Relaxed structures: HgZn2Cd2STe4

The Cd and Zn atoms of HgZn2Cd2STe4 were arranged in different patterns on the sites that they share. All patterns used one cell of 20 atoms with 8 of these sites, and the atoms and the lattice relaxed.

HgZn2Cd2STe4 (P1), relaxed in HSE06 (VASP):
20
Lattice="-4.8894 4.8942 3.1277 -4.9717 -4.976 -3.1286 4.8904 -4.8902 9.3785" pbc="T T T"
Te -2.124 -4.03 -0.107
Te -6.088 -2.095 -0.008
S 0 -0.001 0.168
Zn -8.069 -1.005 1.429
Zn -1.793 0.925 1.43
Cd -4.081 -3.123 1.717
Te -2.847 -0.945 3.021
Te -1.198 -6.987 3.118
Zn -3.179 -5.897 4.554
Hg -4.931 -0.039 4.703
Cd -0.89 -1.849 4.844
Te -2.124 -4.028 6.146
Te -3.772 2.014 6.247
S 0.001 0.001 6.421
Zn -1.792 0.927 7.683
Hg -0.041 -4.931 7.828
Cd -4.08 -3.121 7.97
Te -2.846 -0.943 9.274
Te 1.118 -2.878 9.372
Cd -0.889 -1.847 11.097

HgZn2Cd2STe4 (P1), relaxed in PBEsol (VASP):
20
Lattice="-4.8348 4.8343 3.0964 -4.9181 -4.9177 -3.0964 4.8347 -4.8344 9.2894" pbc="T T T"
Te -2.111 -3.983 -0.113
Te -6.031 -2.077 -0.001
S -0.002 0 0.176
Zn -7.984 -0.998 1.411
Zn -1.77 0.917 1.412
Cd -4.04 -3.096 1.707
Te -2.806 -0.935 2.982
Te -1.196 -6.912 3.096
Zn -3.149 -5.832 4.508
Hg -4.874 -0.043 4.655
Cd -0.878 -1.824 4.804
Te -2.111 -3.983 6.08
Te -3.723 1.996 6.191
S -0.002 0 6.369
Zn -1.77 0.917 7.605
Hg -0.04 -4.878 7.751
Cd -4.04 -3.096 7.9
Te -2.806 -0.935 9.175
Te 1.112 -2.839 9.287
Cd -0.878 -1.824 10.997

HgZn2Cd2STe4 (P1), relaxed in r2SCAN (VASP):
20
Lattice="-4.8694 4.8676 3.1246 -4.9663 -4.9651 -3.1237 4.8683 -4.8689 9.374" pbc="T T T"
Te -2.138 -4.017 -0.118
Te -6.088 -2.103 -0.006
S 0 -0.002 0.186
Zn -8.045 -1.016 1.428
Zn -1.785 0.916 1.428
Cd -4.084 -3.127 1.725
Te -2.833 -0.947 3.006
Te -1.219 -6.971 3.118
Zn -3.177 -5.884 4.552
Hg -4.919 -0.047 4.7
Cd -0.886 -1.84 4.846
Te -2.138 -4.017 6.132
Te -3.747 2.006 6.244
S 0 -0.002 6.435
Zn -1.785 0.915 7.677
Hg -0.05 -4.915 7.825
Cd -4.085 -3.128 7.974
Te -2.833 -0.948 9.255
Te 1.122 -2.862 9.369
Cd -0.887 -1.841 11.096

HgZn2Cd2STe4 (P1), P1 order with 67% unlike pairs, relaxed in HSE06 (VASP):
20
Lattice="-4.9483 4.9568 3.1302 -4.8947 -4.9264 -3.0942 4.9028 -4.9841 9.3619" pbc="T T T"
Te -5.999 -1.967 0.123
Zn -8.052 -0.897 1.435
Cd -1.857 0.905 1.421
Cd -3.959 -3.131 1.722
Te -6.959 1.036 2.958
Te 0.97 -2.784 3.13
S -4.91 4.81 3.13
Te -1.073 -6.937 3.239
Te -2.828 -1.037 3.234
Zn -3.127 -5.867 4.551
Hg -4.989 0.04 4.706
Zn -0.871 -1.86 4.841
Te -2.034 -3.935 6.074
S 0.016 -0.16 6.246
Cd -1.88 0.892 7.667
Hg -0.064 -4.931 7.822
Cd -3.981 -3.145 7.968
Te 0.948 -2.798 9.376
Te -2.85 -1.051 9.48
Zn -0.894 -1.873 11.087

HgZn2Cd2STe4 (P1), P1 order with 67% unlike pairs, relaxed in PBEsol (VASP):
20
Lattice="-4.893 4.9026 3.0978 -4.8335 -4.8657 -3.0627 4.8487 -4.9368 9.2776" pbc="T T T"
Te -5.932 -1.945 0.135
Zn -7.961 -0.882 1.419
Cd -1.831 0.897 1.399
Cd -3.906 -3.101 1.713
Te -6.885 1.032 2.915
Te 0.961 -2.743 3.107
S -4.853 4.751 3.098
Te -1.061 -6.865 3.225
Te -2.783 -1.025 3.206
Zn -3.091 -5.802 4.509
Hg -4.936 0.04 4.66
Zn -0.855 -1.84 4.8
Te -2.014 -3.888 6.005
S 0.018 -0.168 6.188
Cd -1.853 0.879 7.587
Hg -0.065 -4.88 7.75
Cd -3.928 -3.118 7.901
Te 0.939 -2.76 9.295
Te -2.805 -1.042 9.393
Zn -0.877 -1.857 10.987

HgZn2Cd2STe4 (P1), P1 order with 67% unlike pairs, relaxed in r2SCAN (VASP):
20
Lattice="-4.9382 4.9493 3.1224 -4.8715 -4.9075 -3.0836 4.8892 -4.9875 9.3505" pbc="T T T"
Te -5.982 -1.959 0.141
Zn -8.031 -0.894 1.429
Cd -1.849 0.904 1.412
Cd -3.933 -3.128 1.73
Te -6.946 1.045 2.934
Te 0.969 -2.767 3.132
S -4.895 4.791 3.123
Te -2.807 -1.032 3.238
Te -1.068 -6.927 3.255
Zn -3.118 -5.863 4.544
Hg -4.988 0.043 4.698
Zn -0.86 -1.856 4.838
Te -2.032 -3.923 6.048
S 0.019 -0.178 6.238
Cd -1.874 0.885 7.648
Hg -0.074 -4.925 7.812
Cd -3.957 -3.147 7.967
Te 0.945 -2.786 9.368
Te -2.831 -1.051 9.474
Zn -0.884 -1.875 11.075

HgZn2Cd2STe4 (P1), P1 order with 56% unlike pairs, relaxed in PBEsol (VASP):
20
Lattice="-4.8894 4.885 3.0858 -4.8922 -4.8851 -3.0897 4.8945 -4.8766 9.252" pbc="T T T"
Te -2.049 -3.952 -0.027
Te -5.988 -1.926 0.106
Zn -7.987 -0.875 1.436
Cd -1.727 0.914 1.413
Cd -4.029 -3.067 1.73
Te -2.764 -1.023 3.142
Te 1.019 -2.748 3.188
Cd -3.063 -5.789 4.416
Hg -4.848 0.006 4.72
Zn -0.894 -1.792 4.797
Te -2.065 -3.769 6.085
Te -5.843 -2.197 6.169
S -0.187 -0.051 6.185
Zn -1.871 0.893 7.532
Hg -0.036 -4.891 7.62
Zn -3.942 -3.092 7.816
Te -2.899 -1.013 9.074
S -4.695 -4.823 9.233
Te 1.028 -2.896 9.26
Cd -0.916 -1.785 10.924

HgZn2Cd2STe4 (P1), P1 order with 56% unlike pairs, relaxed in r2SCAN (VASP):
20
Lattice="-4.9342 4.9279 3.1101 -4.9385 -4.9292 -3.1147 4.94 -4.918 9.3238" pbc="T T T"
Te -2.073 -3.979 -0.023
Te -6.047 -1.936 0.113
Cd -1.737 0.929 1.429
Zn -8.057 -0.87 1.451
Cd -4.074 -3.09 1.75
Te 1.027 -2.766 3.213
Te -2.79 -1.028 3.169
Cd -3.092 -5.846 4.445
Zn -0.912 -1.81 4.833
Hg -4.894 0.009 4.766
Te -2.076 -3.809 6.13
Te -5.898 -2.226 6.21
S -0.198 -0.057 6.232
Zn -1.898 0.894 7.585
Hg -0.029 -4.938 7.678
Zn -3.972 -3.124 7.862
Te -2.927 -1.029 9.138
S -4.73 -4.859 9.304
Te 1.041 -2.924 9.333
Cd -0.919 -1.798 11.01

HgZn2Cd2STe4 (P1), P1 order with 50% unlike pairs, relaxed in HSE06 (VASP):
20
Lattice="-4.9559 4.9467 3.1383 -4.9315 -4.9339 -3.1199 4.9326 -4.9349 9.3599" pbc="T T T"
Te -2.094 -3.903 0.06
Te -5.902 -2.142 0.06
S -0.098 0.061 0.104
Cd -8.042 -0.922 1.458
Zn -1.839 0.916 1.461
Zn -4.004 -3.135 1.731
S -4.858 -4.985 3.039
Te -2.855 -1.047 3.057
Te -1.111 -6.921 3.17
Te 0.91 -2.888 3.203
Zn -3.123 -5.815 4.505
Hg -4.912 -0.025 4.665
Zn -0.932 -1.808 4.806
Te -2.064 -3.894 6.104
Cd -1.825 0.922 7.617
Hg -0.038 -4.9 7.831
Cd -4.071 -3.082 7.936
Te 1.129 -2.832 9.387
Te -2.913 -0.987 9.362
Cd -0.9 -1.836 11.1

HgZn2Cd2STe4 (P1), P1 order with 50% unlike pairs, relaxed in PBEsol (VASP):
20
Lattice="-4.9029 4.8907 3.1074 -4.8728 -4.874 -3.0863 4.876 -4.882 9.2667" pbc="T T T"
Te -2.08 -3.856 0.06
Te -5.832 -2.123 0.069
S -0.107 0.064 0.113
Cd -7.955 -0.915 1.437
Zn -1.822 0.907 1.45
Zn -3.959 -3.1 1.723
S -4.796 -4.927 3.006
Te -2.81 -1.04 3.019
Te -1.107 -6.848 3.151
Te 0.892 -2.852 3.181
Zn -3.092 -5.741 4.458
Hg -4.856 -0.033 4.615
Zn -0.921 -1.78 4.766
Te -2.048 -3.842 6.033
Cd -1.799 0.91 7.528
Hg -0.038 -4.841 7.753
Cd -4.026 -3.057 7.862
Te 1.126 -2.787 9.3
Te -2.875 -0.977 9.265
Cd -0.886 -1.818 10.995

HgZn2Cd2STe4 (P1), P1 order with 50% unlike pairs, relaxed in r2SCAN (VASP):
20
Lattice="-4.9493 4.935 3.1341 -4.9166 -4.9175 -3.11 4.9187 -4.9243 9.3376" pbc="T T T"
Te -2.093 -3.891 0.062
Te -5.885 -2.151 0.074
S -0.112 0.069 0.119
Cd -8.025 -0.921 1.452
Zn -1.843 0.913 1.461
Zn -3.984 -3.136 1.734
S -4.84 -4.975 3.026
Te -2.842 -1.049 3.041
Te -1.119 -6.903 3.175
Te 0.9 -2.873 3.207
Zn -3.119 -5.788 4.489
Hg -4.894 -0.032 4.657
Zn -0.937 -1.798 4.794
Te -2.073 -3.872 6.079
Cd -1.817 0.92 7.589
Hg -0.045 -4.885 7.817
Cd -4.069 -3.078 7.927
Te -2.905 -0.983 9.341
Te 1.134 -2.809 9.372
Cd -0.897 -1.83 11.084
